MnSn3O8 (R-3m)

This crystal was derived from MnPt3O8 (R-3m) by replacing Pt by Sn.

Method
VASP relaxed the cell in rev-vdW-DF2, with PBE PAW potentials (O, Mn_pv, Sn_d), a 520 eV cutoff, Gaussian smearing of 0.1 eV. That geometry also served for the hybrid HSE06 (VASP).

Computing times, on virtual CPUs of a shared Intel Xeon server
Method | k-points | One run
rev-vdW-DF2 (VASP) | 7×7×7 | not given
HSE06 (VASP) | 4×4×4 | not given
HSE06+BSE (VASP) | 6×6×6 | not given
PBEsol+DMFT (w2dynamics) | 6×6×6 | 7.7 min on 8 CPUs
One run is the wall time to compute the 12-atom cell from scratch, at fixed geometry with those k-points, plus any analysis of its bands, orbitals and charges, which differs between methods. The time of a method with +BSE in its name includes its semilocal bands and screening, but not the run whose gap it borrows. DMFT's k-points and times are for primitive cells, which can have fewer atoms, and one run covers its bands and all the iterations of its loop.

The formation energy's elemental references include antiferromagnetic fcc Mn. Optical values are for the mean permittivity over polarisations, from direct transitions, broadened by 0.1 eV or more, and lack excitons, local fields and phonons. They have a k-mesh of their own (10×10×10), which can leave them a few per cent off. For HSE06 they come from the transitions of rev-vdW-DF2, all moved by the difference between the direct gaps, which can jump by a few tenths of an eV where that gap changes its k-point or its bands. The onset of absorption is not the band gap. In tests on known crystals, it was typically 23% too low in PBEsol and 8% too low in r2SCAN, but 9% too high with the hybrid HSE06. Where d or f shells are partly filled, semilocal DFT can put their empty levels several eV too low, or make an insulator a metal, and the spectrum is then far off. In tests on transparent crystals, the index at 589 nm was typically 11% too high in PBEsol and 6% too high in r2SCAN, and 3 or 4% off with the hybrid HSE06. In tests on known crystals, the index and extinction at 193 nm were typically 0.1 off, and at times 0.6. A method whose gap is too narrow can find absorption in a crystal that is really transparent at that wavelength. The spins were started parallel, and another order may lie lower.

Structure
Trigonal, R-3m (No. 166, hexagonal axes), with a = 6.325 Å, c = 12.909 Å
O 6c (0, 0, 0.2574), 18h (0.1560, 0.3119, 0.0752)
Mn 3a (0, 0, 0)
Sn 9e (0, 1/2, 0)

Mn has 6 O at 1.96 Å; Sn has 6 O at 2.07 to 2.12 Å.

Properties
Property | Method and value
Band gap (eV) | rev-vdW-DF2 gives 1.50, HSE06 gives 2.61
Formation energy (eV/atom) | rev-vdW-DF2 gives −1.628
Spin moment per atom (μB) | rev-vdW-DF2 gives 0.25, HSE06 gives 0.25
Volume per atom (Å³) | rev-vdW-DF2 gives 12.42
Onset of strong absorption (10 per μm), in eV | rev-vdW-DF2 gives 2.26, HSE06 gives 3.85
Reflectance at 589 nm (%) | rev-vdW-DF2 gives 23.8, HSE06 gives 14.7
Refractive index at 589 nm | rev-vdW-DF2 gives 2.85, HSE06 gives 2.24
Extinction coefficient at 193 nm | rev-vdW-DF2 gives 0.87, HSE06 gives 1.00

In rev-vdW-DF2 the valence edge is mainly O p and Mn d; the conduction edge is mainly Mn d and Sn s. Dynamical mean-field theory (PBEsol+DMFT in w2dynamics; U = 6.8 eV and J = 0.76 eV on Mn d; a static U of 8 eV on O p) describes the paramagnet at 600 K. Such results depend on U and J. The paramagnet is an insulator, but the Monte Carlo doesn't settle the size of its gap. It has unscreened d moments of up to 3.1 μB. Excitons were added by the Bethe-Salpeter equation (HSE06+BSE, in VASP), on r2SCAN bands moved rigidly to the gap of HSE06. In tests, such excitons' binding energies lay 10 to 90% above those of published calculations. The ions are held still. In a polar crystal their screening weakens the real binding, at times severalfold if it is well under 1 eV. In a magnet the binding energy is rough, and excitons that flip a spin are left out. HSE06's gap is often 1 to 3 eV too narrow in a wide-gap crystal, and about 1 eV in a thin film, which puts the excitons too low by as much, and an index up to 15% too high. In HSE06+BSE, the lowest direct exciton's binding energy is 1.18 eV and the lowest bright exciton's energy is 2.05 eV. The binding energy counts from the smallest direct gap, and that exciton is dark or weak.